Relaxed structures: In4Ga3BP8

In In4Ga3BP8, one Ga atom in 6 (site 2 of 3) was replaced by Si or Pb. All runs used one cell of 32 atoms, in which the atoms and the lattice relaxed.

In4Ga3BP8 (P2), relaxed in r2SCAN:
{"group": "P2", "cell": {"a": 5.541, "b": 11.177, "c": 5.566, "beta": 90.03}, "sites": [["B", "1d", 0.5, 0.9941, 0.5], ["Ga", "1a", 0, 0.5057, 0], ["Ga", "1a", 0, 0.9947, 0], ["Ga", "1b", 0, 0.7655, 0.5], ["In", "1b", 0, 0.2362, 0.5], ["In", "1c", 0.5, 0.2361, 0], ["In", "1c", 0.5, 0.7619, 0], ["In", "1d", 0.5, 0.5054, 0.5], ["P", "2e", 0.221, 0.6349, 0.2483], ["P", "2e", 0.2359, 0.3768, 0.7671], ["P", "2e", 0.2696, 0.8932, 0.7113], ["P", "2e", 0.2819, 0.0952, 0.2785]]}

In4Ga3BP8 (P2), relaxed in PBEsol:
{"group": "P2", "cell": {"a": 5.52, "b": 11.115, "c": 5.545, "beta": 90.03}, "sites": [["B", "1d", 0.5, 0.9943, 0.5], ["Ga", "1a", 0, 0.5056, 0], ["Ga", "1a", 0, 0.9948, 0], ["Ga", "1b", 0, 0.7663, 0.5], ["In", "1b", 0, 0.2356, 0.5], ["In", "1c", 0.5, 0.2355, 0], ["In", "1c", 0.5, 0.7624, 0], ["In", "1d", 0.5, 0.5053, 0.5], ["P", "2e", 0.221, 0.6351, 0.2485], ["P", "2e", 0.2361, 0.3764, 0.767], ["P", "2e", 0.2708, 0.8942, 0.7106], ["P", "2e", 0.2827, 0.0945, 0.2795]]}

In4Ga3BP8 (P2), relaxed in r2SCAN+SOC:
{"group": "P2", "cell": {"a": 5.54, "b": 11.174, "c": 5.565, "beta": 90.03}, "sites": [["B", "1d", 0.5, 0.9942, 0.5], ["Ga", "1a", 0, 0.5057, 0], ["Ga", "1a", 0, 0.9947, 0], ["Ga", "1b", 0, 0.7655, 0.5], ["In", "1b", 0, 0.2362, 0.5], ["In", "1c", 0.5, 0.2361, 0], ["In", "1c", 0.5, 0.7619, 0], ["In", "1d", 0.5, 0.5054, 0.5], ["P", "2e", 0.2211, 0.6349, 0.2483], ["P", "2e", 0.236, 0.3768, 0.7671], ["P", "2e", 0.2696, 0.8932, 0.7114], ["P", "2e", 0.2819, 0.0953, 0.2785]]}

In4Ga3BP8 (P2), relaxed in HSE06:
{"group": "P2", "cell": {"a": 5.537, "b": 11.188, "c": 5.561, "beta": 90.03}, "sites": [["B", "1d", 0.5, 0.9945, 0.5], ["Ga", "1a", 0, 0.5054, 0], ["Ga", "1a", 0, 0.9949, 0], ["Ga", "1b", 0, 0.7657, 0.5], ["In", "1b", 0, 0.236, 0.5], ["In", "1c", 0.5, 0.236, 0], ["In", "1c", 0.5, 0.7621, 0], ["In", "1d", 0.5, 0.5051, 0.5], ["P", "2e", 0.2221, 0.6348, 0.2482], ["P", "2e", 0.2364, 0.3763, 0.7664], ["P", "2e", 0.2706, 0.8937, 0.7112], ["P", "2e", 0.2823, 0.0954, 0.2791]]}

Si substituting for Ga (site 2 of 3) in In4Ga3BP8 (P2), 1 in 6, relaxed in r2SCAN:
32
Lattice="-5.6018 0 -5.6524 5.5313 0 -5.5826 0 -10.985 0" pbc="T T T"
P 1.134 -3.965 -9.797
P -1.497 -1.213 -9.589
In -0.053 -8.418 -8.426
In 2.735 -5.427 -8.388
Si -0.053 -2.564 -8.426
B -2.806 -0.095 -8.409
P 1.391 -1.213 -7.264
P -1.636 -9.96 -7.208
P 3.906 -10.005 -7.178
P -1.239 -3.965 -7.055
P 1.273 -6.87 -6.92
P -4.3 -6.839 -6.942
Ga -5.568 -10.951 -5.666
Ga -0.069 -10.951 -5.604
In -2.819 -8.4 -5.635
In 2.748 -8.428 -5.6
Ga -0.002 -5.42 -5.625
Ga 5.498 -5.42 -5.575
In 2.748 -2.589 -5.6
In -2.819 -2.547 -5.635
P 4.223 -6.87 -4.28
P -1.337 -6.839 -4.327
P 1.205 -3.999 -4.217
P -4.001 -9.96 -4.062
P 1.59 -10.005 -4.023
P -1.524 -1.173 -3.998
B -2.831 -0.095 -2.86
In -0.018 -8.433 -2.809
In 2.761 -5.427 -2.812
Ga -0.018 -2.551 -2.809
P 1.489 -1.173 -1.619
P -1.24 -3.999 -1.401

Si substituting for Ga (site 2 of 3) in In4Ga3BP8 (P2), 1 in 6, relaxed in PBEsol:
32
Lattice="-5.5711 0 -5.6206 5.52 0 -5.57 0 -10.9274 0" pbc="T T T"
P 1.148 -3.94 -9.762
P -1.487 -1.189 -9.547
In -0.038 -8.379 -8.393
In 2.738 -5.401 -8.361
Si -0.038 -2.542 -8.393
B -2.781 -0.094 -8.376
P 3.901 -9.959 -7.158
P -1.617 -9.914 -7.178
P 1.411 -1.189 -7.239
P -1.224 -3.94 -7.024
P -4.272 -6.808 -6.908
P 1.28 -6.838 -6.895
Ga -5.539 -10.911 -5.634
Ga -0.058 -10.911 -5.582
In -2.798 -8.365 -5.608
In 2.747 -8.389 -5.583
Ga 0.007 -5.391 -5.602
Ga 5.488 -5.391 -5.563
In 2.747 -2.573 -5.583
In -2.798 -2.529 -5.608
P -1.325 -6.808 -4.308
P 4.215 -6.838 -4.27
P 1.208 -3.972 -4.2
P 1.593 -9.959 -4.008
P -3.98 -9.914 -4.037
P -1.519 -1.151 -3.974
In -0.013 -8.396 -2.798
In 2.756 -5.401 -2.804
Ga -0.013 -2.529 -2.798
B -2.816 -0.094 -2.84
P 1.493 -1.151 -1.622
P -1.234 -3.972 -1.396

Si substituting for Ga (site 2 of 3) in In4Ga3BP8 (P2), 1 in 6, relaxed in r2SCAN+SOC:
32
Lattice="-5.5999 0 -5.6498 5.5261 0 -5.5767 0 -10.9896 0" pbc="T T T"
P 1.131 -3.967 -9.79
P -1.498 -1.215 -9.583
In -0.055 -8.42 -8.42
In 2.731 -5.429 -8.381
Si -0.055 -2.565 -8.42
B -2.807 -0.095 -8.405
P 1.388 -1.215 -7.257
P -1.636 -9.964 -7.203
P 3.901 -10.008 -7.171
P -1.242 -3.967 -7.05
P 1.27 -6.874 -6.915
P -4.299 -6.842 -6.939
Ga -5.567 -10.952 -5.663
Ga -0.07 -10.952 -5.6
In -2.818 -8.403 -5.632
In 2.745 -8.43 -5.595
Ga -0.004 -5.422 -5.621
Ga 5.494 -5.422 -5.569
In 2.745 -2.59 -5.595
In -2.818 -2.548 -5.632
P 4.219 -6.874 -4.275
P -1.338 -6.842 -4.324
P 1.204 -4.002 -4.213
P -4 -9.964 -4.06
P 1.588 -10.008 -4.019
P -1.523 -1.174 -3.996
B -2.83 -0.095 -2.858
In -0.018 -8.435 -2.807
In 2.759 -5.429 -2.809
Ga -0.018 -2.553 -2.807
P 1.486 -1.174 -1.617
P -1.241 -4.002 -1.4

Si substituting for Ga (site 2 of 3) in In4Ga3BP8 (P2), 1 in 6, relaxed in HSE06:
32
Lattice="-5.591 0 -5.6423 5.5217 0 -5.5737 0 -11.0046 0" pbc="T T T"
P 1.135 -3.969 -9.778
P -1.496 -1.213 -9.571
In -0.052 -8.434 -8.412
In 2.728 -5.439 -8.373
Si -0.052 -2.566 -8.412
B -2.798 -0.097 -8.396
P 1.392 -1.213 -7.253
P -1.633 -9.975 -7.198
P 3.896 -10.021 -7.168
P -1.239 -3.969 -7.046
P -4.288 -6.855 -6.935
P 1.273 -6.888 -6.911
Ga -5.556 -10.967 -5.657
Ga -0.069 -10.967 -5.593
In -2.813 -8.416 -5.625
In 2.744 -8.444 -5.591
Ga -0.002 -5.432 -5.616
Ga 5.489 -5.432 -5.566
In -2.813 -2.55 -5.625
In 2.744 -2.592 -5.591
P -1.338 -6.855 -4.315
P 4.214 -6.888 -4.27
P 1.21 -4.007 -4.21
P -3.993 -9.975 -4.052
P 1.591 -10.021 -4.014
P -1.526 -1.171 -3.992
B -2.828 -0.097 -2.854
In -0.017 -8.45 -2.804
In 2.759 -5.439 -2.809
Ga -0.017 -2.554 -2.804
P 1.491 -1.171 -1.616
P -1.245 -4.007 -1.398

Pb substituting for Ga (site 2 of 3) in In4Ga3BP8 (P2), 1 in 6, relaxed in r2SCAN:
32
Lattice="-5.613 0 -5.6239 5.6323 0 -5.6431 0 -11.2048 0" pbc="T T T"
In 0.014 -8.575 -8.45
Pb 0.014 -2.637 -8.45
P -1.589 -10.134 -7.215
P 4.057 -10.109 -7.219
P 1.651 -1.042 -7.172
P 1.335 -6.991 -6.945
P -1.368 -4.237 -6.907
In -2.802 -8.578 -5.629
In 2.821 -8.566 -5.638
Ga 0.018 -5.592 -5.587
In 2.821 -2.675 -5.638
In -2.802 -2.598 -5.629
Ga -0.005 -0.009 -5.603
P -4.235 -4.237 -4.351
P -1.306 -7.031 -4.304
P 4.307 -6.991 -4.332
P 1.244 -4.084 -4.242
P 1.585 -10.109 -4.058
P 3.991 -1.042 -4.105
P -4.014 -10.134 -4.043
P -1.507 -1.169 -3.984
In 0.005 -8.588 -2.817
In -2.756 -5.601 -2.788
In 2.766 -5.601 -2.845
Ga 0.005 -2.612 -2.817
B -2.761 -0.02 -2.812
B 2.771 -0.02 -2.821
P 1.517 -1.169 -1.649
P -1.234 -4.084 -1.392
P 1.316 -7.031 -1.329
Ga -0.008 -5.592 -0.047
Ga 0.014 -0.009 -0.031

Pb substituting for Ga (site 2 of 3) in In4Ga3BP8 (P2), 1 in 6, relaxed in PBEsol:
32
Lattice="-5.594 0 -5.6076 5.6142 0 -5.6277 0 -11.1098 0" pbc="T T T"
In 0.015 -8.516 -8.426
Pb 0.015 -2.598 -8.426
P -1.588 -10.06 -7.199
P 4.035 -10.038 -7.203
P 1.65 -1.019 -7.155
P 1.331 -6.94 -6.928
P -1.361 -4.192 -6.891
In -2.792 -8.515 -5.613
In 2.812 -8.503 -5.623
Ga 0.023 -5.544 -5.573
In -2.792 -2.562 -5.613
In 2.812 -2.647 -5.623
Ga -0.009 -0.009 -5.586
P -1.303 -6.975 -4.294
P 4.293 -6.94 -4.317
P -4.223 -4.192 -4.334
P 1.24 -4.045 -4.229
P 3.974 -1.019 -4.091
P -3.996 -10.06 -4.027
P 1.589 -10.038 -4.042
P -1.507 -1.147 -3.968
In 0.005 -8.526 -2.809
In -2.748 -5.554 -2.778
In 2.758 -5.554 -2.839
Ga 0.005 -2.58 -2.809
B -2.753 -0.022 -2.811
B 2.763 -0.022 -2.807
P 1.517 -1.147 -1.65
P -1.23 -4.045 -1.389
P 1.313 -6.975 -1.324
Ga -0.013 -5.544 -0.044
Ga 0.019 -0.009 -0.032

Pb substituting for Ga (site 2 of 3) in In4Ga3BP8 (P2), 1 in 6, relaxed in r2SCAN+SOC:
32
Lattice="-5.6081 0 -5.6207 5.633 0 -5.6456 0 -11.1921 0" pbc="T T T"
In 0.019 -8.566 -8.45
Pb 0.019 -2.633 -8.45
P -1.583 -10.122 -7.212
P 4.056 -10.099 -7.219
P 1.651 -1.043 -7.175
P 1.338 -6.982 -6.946
P -1.363 -4.227 -6.907
In -2.798 -8.568 -5.627
In 2.823 -8.556 -5.639
Ga 0.021 -5.584 -5.587
In 2.823 -2.673 -5.639
In -2.798 -2.592 -5.627
Ga -0.002 -0.015 -5.602
P -1.303 -7.022 -4.304
P 4.308 -6.982 -4.333
P -4.232 -4.227 -4.346
P 1.245 -4.078 -4.242
P 1.589 -10.099 -4.06
P 3.995 -1.043 -4.104
P -4.012 -10.122 -4.042
P -1.506 -1.167 -3.983
In 0.006 -8.582 -2.817
In -2.754 -5.595 -2.787
In 2.766 -5.595 -2.846
Ga 0.006 -2.608 -2.817
B -2.762 -0.021 -2.812
B 2.774 -0.021 -2.821
P 1.518 -1.167 -1.651
P -1.233 -4.078 -1.391
P 1.316 -7.022 -1.33
Ga -0.008 -5.584 -0.046
Ga 0.015 -0.015 -0.031

Pb substituting for Ga (site 2 of 3) in In4Ga3BP8 (P2), 1 in 6, relaxed in HSE06:
32
Lattice="-5.6036 0 -5.6109 5.6106 0 -5.6179 0 -11.2541 0" pbc="T T T"
In 0.005 -8.603 -8.422
Pb 0.005 -2.675 -8.422
P -1.592 -10.171 -7.195
P 4.032 -10.152 -7.19
P 1.629 -1.055 -7.151
P 1.328 -7.022 -6.923
P -1.386 -4.262 -6.874
Ga -0.007 -11.249 -5.589
In -2.8 -8.608 -5.613
In 2.807 -8.598 -5.616
Ga 0.008 -5.619 -5.563
In 2.807 -2.678 -5.616
In -2.8 -2.608 -5.613
P -4.214 -4.262 -4.352
P -1.307 -7.072 -4.283
P 4.286 -7.022 -4.309
P 1.243 -4.103 -4.226
P 3.985 -1.055 -4.081
P -4.008 -10.171 -4.03
P 1.582 -10.152 -4.042
P -1.51 -1.171 -3.975
In 0.002 -8.63 -2.807
In -2.75 -5.625 -2.788
In 2.753 -5.625 -2.826
Ga 0.002 -2.624 -2.807
B -2.764 -0.018 -2.801
B 2.768 -0.018 -2.813
P 1.514 -1.171 -1.639
P -1.24 -4.103 -1.389
P 1.31 -7.072 -1.331
Ga -0.004 -5.619 -0.051
Ga 0.011 -11.249 -0.025
